Ba2Ag2SeTeH2 (P4mm)

Ba2Ag2SeTeH2 was modelled from Ba2Ag2SeTeF2 (P4mm) by replacing F by H.

Method
HSE06: hybrid DFT (our DFT code), gave the structure
r2SCAN: meta-GGA DFT (our DFT code), relaxed for itself
HISS+SOC: hybrid DFT (our DFT code), relaxed for itself
PET-MAD-S 1.6+D3(BJ): machine-learned potential, relaxed for itself

Computing times, on virtual CPUs of a shared AMD EPYC server
Method | k-points | One run
HSE06 (our DFT code) | 6×6×3 | 1.9 min on 2 CPUs
r2SCAN (our DFT code) | 6×6×3 | 53 s on 1 CPU
SCAN (VASP) | 6×6×3 | not given
MN12-L (VASP) | 6×6×3 | not given
HISS+SOC (our DFT code) | 4×4×2 | 4 min on 6 CPUs
PET-MAD-S 1.6+D3(BJ) | n/a | under 1 s on 1 CPU
One run is the wall time to compute the 8-atom cell from scratch, at fixed geometry with those k-points, plus any analysis of its bands, orbitals and charges, which differs between methods. Semilocal runs correct the energies, forces and stresses of HISS+SOC (our DFT code) for a coarse k-mesh, and a single run's time leaves them out.

HISS is a doubly range-separated hybrid on PBE, with exact exchange only at middle range.

Structure
The crystal is tetragonal, P4mm (No. 99), with a = 4.492 Å, c = 9.370 Å. Its sites are H 2c (0, 1/2, 0.484); Se 1b (1/2, 1/2, 0.180); Ag 2c (0, 1/2, 0.999); Te 1a (0, 0, 0.807); Ba 1a (0, 0, 0.326), 1b (1/2, 1/2, 0.634). Ba has 4 H at 2.65 to 2.69 Å.

Properties
Band gap (eV): HSE06 gives 2.36, r2SCAN gives 1.97, HISS+SOC gives 2.50
Formation energy (eV/atom): HSE06 gives −0.897, r2SCAN gives −0.911, PET-MAD-S 1.6+D3(BJ) gives −0.931
Volume per atom (Å³): HSE06 gives 23.63, r2SCAN gives 23.62, HISS+SOC gives 23.59, PET-MAD-S 1.6+D3(BJ) gives 23.04
Bulk modulus (GPa): HISS+SOC gives 39, PET-MAD-S 1.6+D3(BJ) gives 39
Harmonic-mean electron mass (m_e): r2SCAN gives 0.258, HISS+SOC gives 0.256
Harmonic-mean hole mass (m_e): r2SCAN gives 0.71, HISS+SOC gives 0.61
Shear modulus (GPa): HISS+SOC gives 21, PET-MAD-S 1.6+D3(BJ) gives 22

In HSE06 the gap is direct. LDA in the program Quantum ESPRESSO disagrees on the band gap, giving 1.26 eV.

Stability
At 0 K, HSE06 finds no imaginary vibration at the zone centre.